Relaxed structures: W4SSe7

In W4SSe7, every W atom was replaced by Nb or Mo. Each began in the structure of W4SSe7, and the atoms and the lattice relaxed within its symmetry.

W4SSe7 (P3m1), relaxed in r2SCAN+rVV10 (VASP):
{"group": "P3m1", "cell": {"a": 3.288, "c": 26.172}, "sites": [["S", "1a", 0, 0, 0.937], ["Se", "1a", 0, 0, 0.3104], ["Se", "1a", 0, 0, 0.4383], ["Se", "1a", 0, 0, 0.8148], ["Se", "1b", "1/3", "2/3", 0.0582], ["Se", "1b", "1/3", "2/3", 0.1861], ["Se", "1b", "1/3", "2/3", 0.5625], ["Se", "1b", "1/3", "2/3", 0.6905], ["W", "1a", 0, 0, 0.1221], ["W", "1a", 0, 0, 0.6265], ["W", "1b", "1/3", "2/3", 0.3744], ["W", "1b", "1/3", "2/3", 0.8792]]}

Nb4SSe7 (P3m1), relaxed in PBE+D3(BJ) (VASP):
{"group": "P3m1", "cell": {"a": 3.407, "c": 24.983}, "sites": [["Nb", "1a", 0, 0, 0.1217], ["Nb", "1a", 0, 0, 0.6267], ["Nb", "1b", "1/3", "2/3", 0.3743], ["Nb", "1b", "1/3", "2/3", 0.8803], ["S", "1a", 0, 0, 0.94], ["Se", "1a", 0, 0, 0.3067], ["Se", "1a", 0, 0, 0.4418], ["Se", "1a", 0, 0, 0.8117], ["Se", "1b", "1/3", "2/3", 0.0542], ["Se", "1b", "1/3", "2/3", 0.1894], ["Se", "1b", "1/3", "2/3", 0.559], ["Se", "1b", "1/3", "2/3", 0.6942]]}

Mo4SSe7 (P3m1), relaxed in PBE+D3(BJ) (VASP):
{"group": "P3m1", "cell": {"a": 3.261, "c": 25.287}, "sites": [["Mo", "1a", 0, 0, 0.1223], ["Mo", "1a", 0, 0, 0.6265], ["Mo", "1b", "1/3", "2/3", 0.3744], ["Mo", "1b", "1/3", "2/3", 0.8793], ["S", "1a", 0, 0, 0.9391], ["Se", "1a", 0, 0, 0.3078], ["Se", "1a", 0, 0, 0.4409], ["Se", "1a", 0, 0, 0.8123], ["Se", "1b", "1/3", "2/3", 0.0558], ["Se", "1b", "1/3", "2/3", 0.1888], ["Se", "1b", "1/3", "2/3", 0.5599], ["Se", "1b", "1/3", "2/3", 0.6929]]}
